Monoclinic La2LuAlO6 from first principles

The starting structure is that of LaAlO3 (Imma), with half of the Al replaced by Lu in one ordered arrangement.

Method
r2SCAN: meta-GGA DFT (VASP), gave the structure
HSE06@PBE: hybrid DFT (GPAW), at the r2SCAN geometry
LDA: plane-wave DFT (VASP), relaxed for itself

Computing times, on virtual CPUs of a shared server
Method | k-points | One run
r2SCAN (VASP) | 6×6×6 | not given
LDA (VASP) | 6×6×6 | not given
TPSS (VASP) | 6×6×6 | not given
HSE06@PBE (GPAW) | 3×3×3 | 4.3 min on 4 CPUs
One run is the wall time to compute the 10-atom cell from scratch, at fixed geometry with those k-points, plus any analysis of its bands, orbitals and charges, which differs between methods.

A machine-learned potential finds that this structure, once disturbed, distorts and gains at least 8 meV per atom. The HSE06@PBE k-mesh misses a band edge, which was reached by a step of 0.08 eV along the r2SCAN bands.

Structure
The crystal is monoclinic, C2/m (No. 12), with a = 9.717 Å, b = 5.616 Å, c = 5.674 Å, β = 124.5°. Its sites are O 8j (0.053, 0.237, 0.322), 4i (0.767, 0, 0.171); Al 2c (0, 0, 1/2); La 4i (0.253, 0, 0.266); Lu 2b (0, 1/2, 0). La has 5 O at 2.38 to 2.52 Å; Lu has 6 O at 2.17 to 2.19 Å; Al has 6 O at 1.91 to 1.96 Å.

Properties
Property | r2SCAN | HSE06@PBE | LDA
Band gap (eV) | 4.26 | 5.94 | 3.73
Formation energy (eV/atom) | −3.703 | n/a | −3.776
Volume per atom (Å³) | 12.76 | n/a | 12.28
Harmonic-mean electron mass (m_e) | 1.057 | n/a | 1.060
Harmonic-mean hole mass (m_e) | 1.38 | n/a | 1.33

In r2SCAN the gap is indirect; the valence edge is mainly O p; the conduction edge is mainly La d.

Stability
At 0 K, the machine-learned potential MACE-MPA-0+D3(BJ) finds it unstable, with imaginary vibration in a supercell of 80 atoms (down to 78i cm⁻¹).